VAu (Pm-3m)

VAu was derived from VAu (P21/m) by relaxing it anew from the CsCl type structure.

How was it computed?
r2SCAN: meta-GGA DFT (VASP), gave the structure
PBEsol: plane-wave DFT (VASP), relaxed for itself
PBEsol+SOC: plane-wave DFT (VASP), at the r2SCAN geometry

Computing times, on virtual CPUs of a shared AMD EPYC server
Method | k-points | One run
r2SCAN (VASP) | 12×12×12 | not given
PBEsol (VASP) | 12×12×12 | not given
PBEsol+SOC (VASP) | 12×12×12 | not given
MS2 (GPAW) | 12×12×12 | 4.8 min on 2 CPUs
TM (VASP) | 12×12×12 | not given
RPA@PBEsol (VASP) | n/a | not given
PBEsol+DMFT (w2dynamics) | 12×12×12 | not given
One run is the wall time to compute the 2-atom cell from scratch, at fixed geometry with those k-points, plus any analysis of its bands, orbitals and charges, which differs between methods. The RPA's time for a cell covers about twenty starts of its program, on the primitive cell and several k-meshes, which count as one run. DMFT's k-points and times are for primitive cells, which can have fewer atoms, and one run covers its bands and all the iterations of its loop.

A machine-learned potential finds that this structure, once disturbed, distorts and gains at least 127 meV per atom. r2SCAN tends to overstate a metal's moments. Bulk VAu (CsCl type) was computed with parallel spins. At its relaxed geometry under PBEsol, the lower of two antiparallel starts ends about 60 meV per magnetic atom higher, and no other order was tried.

What does the calculation predict?
Property | r2SCAN | PBEsol | PBEsol+SOC
Formation energy (eV/atom) | −0.007 | 0.155 | n/a
Spin moment per atom (μB) | 1.33 | 1.14 | 1.18
Volume per atom (Å³) | 16.37 | 15.78 | n/a
Bulk modulus (GPa) | 148 | 158 | n/a

It has no band gap in r2SCAN, and the states at the Fermi level are mainly V d. The hybrid HSE06 in the program VASP has no result, as it failed a test of convergence. Dynamical mean-field theory (PBEsol+DMFT in w2dynamics; U = 4.9 eV and J = 0.64 eV on V d) describes the paramagnet at 600 K. Such results depend on U and J. The paramagnet is a bad metal, in which d electrons of V scatter too strongly to form quasiparticles, so it has no mass enhancement. It has unscreened d moments of up to 2.7 μB.

What is known of its stability?
At 0 K, PBEsol finds no imaginary vibration at the zone centre, though the machine-learned potential PET-OMat-S finds almost no stiffness against one strain. In r2SCAN another structure, of space group P21/m, lies 16 meV/atom lower. The RPA's numerical error is about 5 meV per atom in a crystal with a clear gap and 15 in one without (40 in a magnetic metal), or at times three times that, so it doesn't resolve smaller differences. In RPA@PBEsol (VASP), at the r2SCAN geometry and so with some strain energy, this crystal's formation energy from the elements is 0.101 eV/atom, and another structure, of space group P21/m, lies 126 meV/atom lower.

Where are the atoms?
The crystal is cubic (Pm-3m). Its primitive cell in POSCAR format:
VAu
1.0
3.1994 0 0
0 3.1994 0
0 0 3.1994
V Au
1 1
Direct
0 0 0
0.5 0.5 0.5